Computed properties of CdHgGe2P3As (P1)

This crystal was built from Hg2Ge2P3As (C2) by replacing 50% of the Hg by Zn in an ordered pattern, then replacing Zn by Cd.

How was it computed?
We optimised the atoms and lattice with plane-wave r2SCAN in VASP. We then ran the hybrid HSE06 (VASP) on the result. For comparison we relaxed it with PBEsol (VASP).

Computing times, on virtual CPUs of a shared Intel Xeon server
Method | k-points | One run
r2SCAN (VASP) | 7×7×7 | not given
r2SCAN (GPAW) | 7×7×7 | 10 min on 8 CPUs
PBEsol (VASP) | 7×7×7 | not given
HSE06 (VASP) | 6×6×6 | not given
One run is the wall time to compute the 8-atom cell from scratch, at fixed geometry with those k-points, plus any analysis of its bands, orbitals and charges, which differs between methods. HSE06 (VASP) takes its exact exchange from every second k-point along each axis.

Spin-orbit coupling is left out of the properties listed below, though the crystal holds Hg. The formation energy's elemental references include orthorhombic P.

Where are the atoms?
The crystal is triclinic (P1). Its primitive cell in POSCAR format:
CdHgGe2P3As
1.0
6.1992 -2.8949 -0.0208
6.1954 2.8867 -0.0166
-2.6745 0.0056 5.169
P Ge As Cd Hg
3 2 1 1 1
Direct
0.729 0.2716 0.5006
0.0125 0.4862 0.2832
0.5134 0.9878 0.7155
0.6416 0.6119 0.3807
0.3883 0.3594 0.619
0.2854 0.7143 0
0.1323 0.1267 0.8701
0.8693 0.8704 0.131

What is known of its stability?
At 0 K, the machine-learned potential PET-OMat-S finds no imaginary vibration in a supercell of 64 atoms.

What does the calculation predict?
Band gap (eV): r2SCAN gives 0.50, HSE06 gives 0.96, PBEsol gives 0.15
Formation energy (eV/atom): r2SCAN gives −0.076, PBEsol gives −0.030
Volume per atom (Å³): r2SCAN gives 23.11, PBEsol gives 22.85
Harmonic-mean electron mass (m_e): r2SCAN gives 0.047
Harmonic-mean hole mass (m_e): r2SCAN gives 0.10

In r2SCAN the gap is direct.